Trigonal TiTaS4 from first principles

TiTaS4 was modelled from TiTaTe4 (P-3m1) by replacing Te by S.

The geometry is from rev-vdW-DF2 (VASP, 450 eV cutoff) under symmetry constraints. Values from r2SCAN+rVV10 (VASP) follow a separate relaxation.

Computing times, on virtual CPUs of a shared server
Method | k-points | Work | Runs | Total CPU time
rev-vdW-DF2 (VASP) | 12×12×3 or 14×14×3 | 3 cells of 6 atoms, relaxed, some with phonons and elastic constants | 85 | 11 h
r2SCAN+rVV10 (VASP) | 12×12×3 or 14×14×3 | 3 cells of 6 atoms, relaxed | 21 | 2.8 h
This crystal was computed as one of a series. A total includes any relaxation, mostly from another method's geometry, and further runs for band edges, spin states, other properties or references, whose cells and meshes can differ.

The formation energy's elemental references include the S8 molecule. The density of states is a broadened average over interpolated bands, and can be 20% or more from the value at the Fermi level itself.

The crystal is trigonal (P-3m1). Its primitive cell in POSCAR format:
TiTaS4
1.0
1.6834 -2.9157 0
1.6834 2.9157 0
0 0 11.532
Ti S Ta
1 4 1
Direct
0 0 0.5
0.3333 0.6667 0.8669
0.3333 0.6667 0.3755
0.6667 0.3333 0.6245
0.6667 0.3333 0.1331
0 0 0

Property | rev-vdW-DF2 | r2SCAN+rVV10
Formation energy (eV/atom) | −1.330 | −1.411
Volume per atom (Å³) | 18.87 | 19.31
Bulk modulus (GPa) | 47 | n/a
Density of states at E_F (states/eV per atom) | 0.37 | 0.35
Shear modulus (GPa) | 35 | n/a
Highest phonon at Γ (cm⁻¹) | 393 | n/a

It has no band gap in rev-vdW-DF2, and the states at the Fermi level are mainly Ta d, Ti d and S p.

At 0 K, rev-vdW-DF2 finds no imaginary vibration at the zone centre.